Magnetic moments of Li5V2O6 (Cc)

The starting structure is that of Ag5Pb2O6 (P31m), with Pb replaced by V, and Ag replaced by Li.

Method
VASP relaxed the atoms and the lattice in PBE+U, with PBE PAW potentials (Li_sv, O, V_pv), a 520 eV cutoff, Gaussian smearing of 0.05 eV, U = 3.25 eV on V d and 5×5×2 k-points along the computed cell's own vectors. r2SCAN was run once at that geometry, with no U, from the same starting spins. The spins are collinear and spin–orbit coupling is left out, so no moment has an orbital part. An atom's moment is the part within a sphere round it, so the atoms' moments needn't add up to the cell's. In a test, such moments on V to Ni lay typically 0.2 to 0.4 μB from measured ordered moments. In a test, a search of spin orders like the one below ended with antiparallel spins for three in four known antiferromagnets, and with parallel ones for seven in eight ferromagnets.

Computing times, on virtual CPUs of a shared Intel Xeon server
Method | k-points | Work | Runs | Total CPU time
PBE+U (VASP) | 5×5×2 | 1 cell of 26 atoms, relaxed | 28 | 14 h
r2SCAN (VASP) | 5×5×2 | 1 cell of 26 atoms, fixed geometry | 1 | 98 min
A total includes any relaxation, mostly from another method's geometry, and further runs for band edges, spin states, other properties or references, whose cells and meshes can differ.

The atoms moved far, or the cell changed much in shape, as it relaxed. So its bonds may not be those of the starting structure. The PBE+U formation energy is against the pure elements, each relaxed by the same method but with no U on V. It includes the fitted corrections of Wang et al. (2021) that the Materials Project uses: −0.687 eV for each O and −1.700 eV for each V. In a test on known compounds, such values lay typically 0.05 eV per atom from measured enthalpies, and over 0.18 in one case of ten. It doesn't show whether the crystal is stable against other compounds.

Structure
The crystal is monoclinic (Cc). Its 26-atom cell in fractional coordinates:
a, b, c = 5.242, 5.103, 10.428 Å; α, β, γ = 89.43°, 90.28°, 119.13°
Li 0.6303 0.982 0.2821
Li 0.0002 0.0193 0.1429
Li 0.3593 0.3569 0.2857
Li 0.9915 0.6298 0.2776
Li 0.996 0.9826 0.4442
Li 0.6401 0.9973 0.7857
Li 0.9991 0.0187 0.6429
Li 0.369 0.3513 0.7821
Li 0.0078 0.638 0.7776
Li 0.0033 0.9863 0.9442
O 0.9851 0.6585 0.095
O 0.335 0.9751 0.3794
O 0.6525 0.0173 0.094
O 0.3551 0.3534 0.1024
O 0.9959 0.339 0.3822
O 0.6537 0.6553 0.3789
O 0.0142 0.673 0.595
O 0.3456 0.0012 0.8789
O 0.6443 0.998 0.6024
O 0.3469 0.3645 0.594
O 0.0034 0.3428 0.8822
O 0.6644 0.6398 0.8794
V 0.3283 0.661 0.9962
V 0.6707 0.3432 0.002
V 0.3287 0.6722 0.502
V 0.671 0.3324 0.4962

Spin moments in μB, in the same order of atoms:
PBE+U: 0.00 0.00 0.00 0.00 0.00 0.00 0.00 0.00 0.00 0.00 0.00 0.02 −0.04 −0.01 0.00 0.00 0.00 0.00 0.01 0.04 0.00 −0.02 1.86 1.07 −1.06 −1.86
r2SCAN: 0.00 0.00 0.00 0.00 0.00 0.00 0.00 0.00 0.00 0.00 0.00 0.01 −0.05 −0.01 0.00 −0.01 0.00 0.01 0.01 0.05 0.00 −0.01 1.69 1.19 −1.18 −1.70

Results
Property | Method and value
Net spin moment of the 26-atom cell | PBE+U gives 0.00 μB, r2SCAN gives 0.00 μB
Formation energy | PBE+U gives −2.327 eV/atom
Volume | PBE+U gives 9.37 Å³ per atom

In PBE+U the state given has antiparallel spins that cancel, and a gap at the computed k-points. Its spins started with sizes of 3 μB on V. The cell was doubled to hold this order. The crystal was first relaxed from a start with parallel spins, and two other patterns of signs were then tried at that geometry. The lower lay 250 meV per atom of V below the first state, so it was relaxed in its turn and was taken further. The first had parallel spins, with a net moment of 6.00 μB for this cell. An order that wasn't tried may lie lower. While the symmetry was kept, the lowest of these states had partly filled d levels and no gap. So it was relaxed again with no symmetry, which lets the d orbitals fill otherwise. That lowered it by 34 meV per atom, and gave the structure and values here. The orders weren't compared again. Any distortions of under 0.02 Å were then averaged out. The crystal started in the space group P31m and ended in Cc. That change may belong to this one state at 0 K, and need not be seen in a sample.